Crystal record: Cs2CuCl (Cmcm)

This crystal was modelled from Cs2AgCl (Cmcm) by replacing Ag by Cu.

r2SCAN: meta-GGA DFT (our DFT code), gave the structure
PBEsol: plane-wave DFT (our DFT code), relaxed for itself
PET-MAD-S 1.6: machine-learned potential, relaxed for itself

Computing times, on virtual CPUs of a shared AMD EPYC server
Method | k-points | One run
r2SCAN (our DFT code) | 6×5×5 | 85 s on 1 CPU
PBEsol (our DFT code) | 6×5×5 | 55 s on 1 CPU
SCAN+rVV10 (VASP) | 6×5×5 | not given
r2SCAN+rVV10 (our DFT code) | 6×5×5 | 97 s on 2 CPUs
HSE12s (VASP) | 3×3×3 | not given
HSE06 (VASP) | 3×3×3 | not given
PET-MAD-S 1.6 | n/a | under 1 s on 1 CPU
One run is the wall time to compute the 8-atom cell from scratch, at fixed geometry with those k-points, plus any analysis of its bands, orbitals and charges, which differs between methods.

The crystal is orthorhombic (Cmcm). Its primitive cell in JSON:
{"lattice_angstrom": [[0.0, 0.0, -4.6551], [-5.1688, 0.0, 0.0], [-2.5844, 14.0389, 0.0]], "species": ["Cl", "Cl", "Cu", "Cu", "Cs", "Cs", "Cs", "Cs"], "fractional": [[0.75, 0.8086, 0.3829], [0.25, 0.1914, 0.6171], [0.75, 0.512, 0.9761], [0.25, 0.488, 0.0239], [0.75, 0.9337, 0.1326], [0.25, 0.0663, 0.8674], [0.75, 0.6853, 0.6294], [0.25, 0.3147, 0.3706]]}

Formation energy (eV/atom): r2SCAN gives −0.927, PBEsol gives −0.797, PET-MAD-S 1.6 gives −0.919
Volume per atom (Å³): r2SCAN gives 42.22, PBEsol gives 40.07, PET-MAD-S 1.6 gives 42.37
Bulk modulus (GPa): PBEsol gives 11, PET-MAD-S 1.6 gives 11
Shear modulus (GPa): PBEsol gives 6, PET-MAD-S 1.6 gives 6
Debye temperature from elasticity (K): PBEsol gives 121, PET-MAD-S 1.6 gives 123
Highest TO phonon at Γ (cm⁻¹): r2SCAN gives 212, PBEsol gives 222, PET-MAD-S 1.6 gives 230

It has no band gap in r2SCAN.

At 0 K, r2SCAN finds no imaginary vibration at the zone centre.